Relaxed structures: Nb5Si3

The amount of Sc in Nb5Si3 was varied, by putting it in place of one Nb atom (site 3 of 3) in cells of 32 and 16 atoms. In each cell the atoms and the lattice relaxed.

Nb5Si3 (I4/mcm), relaxed in r2SCAN+SOC:
{"group": "I4/mcm", "cell": {"a": 6.585, "c": 11.886}, "sites": [["Nb", "4c", 0, 0, 0], ["Nb", "16l", 0.1665, 0.3335, 0.3513], ["Si", "4a", 0, 0, 0.25], ["Si", "8h", 0.1286, 0.3714, 0]]}

Nb5Si3 (I4/mcm), relaxed in HISS:
{"group": "I4/mcm", "cell": {"a": 6.536, "c": 11.816}, "sites": [["Nb", "4c", 0, 0, 0], ["Nb", "16l", 0.1665, 0.3335, 0.1487], ["Si", "4a", 0, 0, 0.25], ["Si", "8h", 0.1287, 0.3713, 0.5]]}

Sc substituting for Nb (site 3 of 3) in Nb5Si3 (I4/mcm), 5% Sc, relaxed in r2SCAN:
32
Lattice="-3.2888 3.2888 -5.9581 -3.3016 3.3016 5.9724 6.6001 6.6001 0" pbc="T T T"
Nb 1.104 8.796 -4.183
Sc -1.065 4.365 -4.12
Si 0.013 6.604 -2.962
Si 3.297 9.887 -2.962
Nb -1.103 2.176 -1.763
Nb 1.125 4.403 -1.763
Nb 2.201 7.699 -1.766
Nb -1.087 8.793 -1.768
Nb 1.107 10.987 -1.768
Nb -2.217 5.518 -1.732
Si 0.858 2.442 0.013
Si -0.836 4.136 -0.02
Si -4.146 5.744 0.013
Si 2.451 5.755 0.004
Nb 0.004 6.599 0.004
Si -2.444 7.446 0.013
Si 4.145 7.449 0.004
Si 0.852 9.049 0.007
Nb 3.301 9.896 0.004
Si -0.842 10.742 0.008
Nb -1.1 2.195 1.769
Nb 1.105 4.4 1.769
Nb -2.17 5.47 1.757
Nb 2.202 7.698 1.778
Nb -1.093 8.804 1.779
Nb 1.097 10.993 1.779
Si -3.296 3.301 2.984
Si -0.001 6.596 2.984
Nb -1.104 4.404 4.203
Nb 1.098 8.802 4.199
Nb 0.003 6.614 5.948
Nb 3.286 9.897 5.948

Sc substituting for Nb (site 3 of 3) in Nb5Si3 (I4/mcm), 5% Sc, relaxed in PBEsol:
32
Lattice="-3.2694 3.2694 -5.9181 -3.2824 3.2824 5.9326 6.5623 6.5623 0" pbc="T T T"
Nb 1.096 8.748 -4.15
Sc -1.057 4.338 -4.09
Si 0.013 6.566 -2.944
Si 3.278 9.83 -2.944
Nb -1.092 2.166 -1.756
Nb 1.115 4.373 -1.756
Nb 2.192 7.652 -1.759
Nb -1.077 8.745 -1.759
Nb 1.099 10.921 -1.759
Nb -2.209 5.49 -1.731
Si 0.859 2.422 0.014
Si -0.836 4.117 -0.02
Si -4.127 5.706 0.015
Si 2.433 5.718 0.004
Nb 0.004 6.561 0.003
Si -2.425 7.408 0.015
Si 4.126 7.411 0.004
Si 0.853 8.991 0.008
Nb 3.283 9.84 0.003
Si -0.841 10.685 0.009
Nb -1.091 2.187 1.762
Nb 1.094 4.372 1.762
Nb -2.16 5.441 1.751
Nb 2.194 7.65 1.773
Nb -1.081 8.756 1.774
Nb 1.087 10.925 1.774
Si -3.277 3.282 2.963
Si -0.001 6.558 2.963
Nb -1.095 4.376 4.169
Nb 1.09 8.754 4.166
Nb 0.003 6.576 5.909
Nb 3.268 9.841 5.909

Sc substituting for Nb (site 3 of 3) in Nb5Si3 (I4/mcm), 5% Sc, relaxed in r2SCAN+SOC:
32
Lattice="-3.2885 3.2885 -5.9586 -3.3014 3.3014 5.9729 6.5995 6.5995 0" pbc="T T T"
Nb 1.104 8.795 -4.184
Sc -1.065 4.365 -4.12
Si 0.013 6.603 -2.963
Si 3.296 9.887 -2.963
Nb -1.102 2.175 -1.763
Nb 1.124 4.402 -1.763
Nb 2.2 7.699 -1.766
Nb -1.087 8.792 -1.768
Nb 1.107 10.986 -1.768
Nb -2.217 5.517 -1.732
Si 0.858 2.442 0.013
Si -0.835 4.135 -0.02
Si -4.146 5.744 0.013
Si 2.451 5.755 0.004
Nb 0.004 6.598 0.003
Si -2.444 7.446 0.013
Si 4.144 7.448 0.004
Si 0.851 9.048 0.007
Nb 3.301 9.896 0.003
Si -0.842 10.742 0.008
Nb -1.1 2.195 1.769
Nb 1.104 4.4 1.769
Nb -2.17 5.469 1.757
Nb 2.202 7.698 1.778
Nb -1.092 8.803 1.78
Nb 1.096 10.992 1.78
Si -3.295 3.301 2.984
Si -0.001 6.595 2.984
Nb -1.104 4.404 4.203
Nb 1.098 8.801 4.199
Nb 0.003 6.614 5.948
Nb 3.286 9.897 5.948

Sc substituting for Nb (site 3 of 3) in Nb5Si3 (I4/mcm), 5% Sc, relaxed in HISS:
32
Lattice="-3.2657 3.2657 -5.9227 -3.2779 3.2779 5.9362 6.5523 6.5523 0" pbc="T T T"
Nb 1.095 8.733 -4.158
Sc -1.058 4.334 -4.094
Si 0.012 6.553 -2.946
Si 3.275 9.817 -2.946
Nb -1.096 2.158 -1.752
Nb 1.118 4.372 -1.752
Nb 2.184 7.645 -1.757
Nb -1.08 8.728 -1.76
Nb 1.101 10.908 -1.76
Nb -2.201 5.477 -1.717
Si 0.853 2.423 0.016
Si -0.829 4.105 -0.021
Si -4.117 5.705 0.013
Si 2.433 5.714 0.005
Nb 0.003 6.552 0.003
Si -2.428 7.393 0.013
Si 4.114 7.396 0.005
Si 0.844 8.985 0.006
Nb 3.276 9.826 0.003
Si -0.837 10.665 0.006
Nb -2.154 5.43 1.747
Nb -1.093 2.179 1.759
Nb 1.097 4.369 1.759
Nb 2.184 7.645 1.766
Nb -1.087 8.739 1.768
Nb 1.09 10.915 1.768
Si -3.272 3.278 2.967
Si -0.002 6.548 2.967
Nb -1.097 4.373 4.178
Nb 1.089 8.74 4.17
Nb 0.003 6.568 5.911
Nb 3.26 9.825 5.911

Sc substituting for Nb (site 3 of 3) in Nb5Si3 (I4/mcm), 5% Sc, relaxed in HSE06:
32
Lattice="-3.2745 3.2745 -5.9374 -3.2873 3.2873 5.9516 6.571 6.571 0" pbc="T T T"
Nb 1.097 8.759 -4.166
Sc -1.059 4.345 -4.102
Si 0.012 6.573 -2.952
Si 3.283 9.844 -2.952
Nb -1.098 2.165 -1.758
Nb 1.12 4.383 -1.758
Nb 2.191 7.665 -1.763
Nb -1.082 8.753 -1.765
Nb 1.103 10.938 -1.765
Nb -2.209 5.494 -1.723
Si 0.857 2.429 0.015
Si -0.833 4.119 -0.021
Si -4.131 5.718 0.014
Si 2.438 5.729 0.005
Nb 0.003 6.571 0.003
Si -2.432 7.416 0.014
Si 4.128 7.419 0.005
Si 0.849 9.008 0.007
Nb 3.286 9.854 0.003
Si -0.841 10.698 0.007
Nb -1.095 2.185 1.765
Nb 1.1 4.38 1.765
Nb -2.16 5.445 1.752
Nb 2.192 7.665 1.773
Nb -1.089 8.765 1.775
Nb 1.091 10.945 1.775
Si -3.281 3.287 2.974
Si -0.002 6.567 2.974
Nb -1.099 4.385 4.187
Nb 1.092 8.765 4.181
Nb 0.003 6.586 5.925
Nb 3.27 9.854 5.925

Sc substituting for Nb (site 3 of 3) in Nb5Si3 (I4/mcm), 10% Sc, relaxed in r2SCAN:
16
Lattice="6.607 0.0072 -0.0157 -0.0072 -6.607 -0.0157 3.3212 3.293 -5.9876" pbc="T T T"
Si 7.461 -2.455 -6.009
Si 4.172 -0.865 -5.991
Si 5.77 2.453 -5.993
Sc 5.536 -2.229 -4.16
Nb 8.819 -1.095 -4.246
Nb 4.409 1.095 -4.23
Nb 7.748 2.173 -4.246
Si 3.29 -3.316 -3.002
Si 6.623 0.017 -3.002
Nb 2.187 -5.494 -1.791
Nb 5.503 -4.419 -1.801
Nb 1.12 -2.203 -1.785
Nb 4.382 -1.075 -1.761
Nb 3.301 -3.287 -0.044
Si 5.761 -2.454 -0.049
Nb 6.594 0.006 -0.044

Sc substituting for Nb (site 3 of 3) in Nb5Si3 (I4/mcm), 10% Sc, relaxed in PBEsol:
16
Lattice="6.5696 0.0076 -0.0163 -0.0076 -6.5696 -0.0163 3.3033 3.274 -5.9411" pbc="T T T"
Si 7.423 -2.436 -5.962
Si 4.155 -0.866 -5.942
Si 5.732 2.435 -5.945
Nb 8.773 -1.084 -4.205
Nb 4.38 1.085 -4.189
Nb 7.702 2.164 -4.209
Sc 5.508 -2.22 -4.125
Si 3.272 -3.297 -2.982
Si 6.586 0.017 -2.982
Nb 2.178 -5.466 -1.784
Nb 5.475 -4.392 -1.792
Nb 1.111 -2.194 -1.776
Nb 4.353 -1.064 -1.759
Si 5.724 -2.435 -0.051
Nb 3.282 -3.268 -0.043
Nb 6.556 0.007 -0.043

Sc substituting for Nb (site 3 of 3) in Nb5Si3 (I4/mcm), 10% Sc, relaxed in r2SCAN+SOC:
16
Lattice="6.6064 0.0073 -0.0157 -0.0073 -6.6064 -0.0157 3.321 3.2927 -5.9887" pbc="T T T"
Si 7.46 -2.455 -6.009
Si 4.171 -0.865 -5.991
Si 5.769 2.453 -5.994
Sc 5.535 -2.229 -4.161
Nb 8.819 -1.094 -4.246
Nb 4.408 1.095 -4.23
Nb 7.747 2.173 -4.247
Si 3.29 -3.316 -3.003
Si 6.623 0.017 -3.003
Nb 2.187 -5.494 -1.791
Nb 5.502 -4.419 -1.801
Nb 1.12 -2.203 -1.785
Nb 4.381 -1.074 -1.761
Nb 3.3 -3.286 -0.045
Si 5.761 -2.454 -0.049
Nb 6.593 0.007 -0.045

Sc substituting for Nb (site 3 of 3) in Nb5Si3 (I4/mcm), 10% Sc, relaxed in HISS:
16
Lattice="6.5582 0.0083 -0.0141 -0.0083 -6.5582 -0.0141 3.2958 3.2706 -5.9571" pbc="T T T"
Si 7.401 -2.434 -5.975
Si 4.141 -0.858 -5.957
Si 5.726 2.44 -5.961
Nb 8.753 -1.085 -4.223
Nb 4.376 1.088 -4.209
Nb 7.69 2.16 -4.222
Sc 5.492 -2.209 -4.136
Si 3.268 -3.29 -2.984
Si 6.574 0.015 -2.984
Nb 2.168 -5.451 -1.781
Nb 5.463 -4.386 -1.79
Nb 1.111 -2.188 -1.776
Nb 4.349 -1.066 -1.747
Nb 3.276 -3.26 -0.044
Si 5.718 -2.435 -0.048
Nb 6.543 0.007 -0.044

Sc substituting for Nb (site 3 of 3) in Nb5Si3 (I4/mcm), 10% Sc, relaxed in HSE06:
16
Lattice="6.5775 0.0075 -0.015 -0.0075 -6.5775 -0.015 3.3059 3.2791 -5.9703" pbc="T T T"
Si 7.427 -2.441 -5.989
Si 4.156 -0.863 -5.971
Si 5.741 2.443 -5.974
Nb 8.781 -1.089 -4.232
Nb 4.389 1.089 -4.217
Nb 7.713 2.165 -4.231
Sc 5.511 -2.218 -4.144
Si 3.277 -3.301 -2.992
Si 6.593 0.016 -2.992
Nb 2.176 -5.469 -1.787
Nb 5.48 -4.399 -1.797
Nb 1.114 -2.195 -1.782
Nb 4.361 -1.069 -1.753
Nb 3.286 -3.27 -0.046
Si 5.733 -2.441 -0.049
Nb 6.563 0.007 -0.046
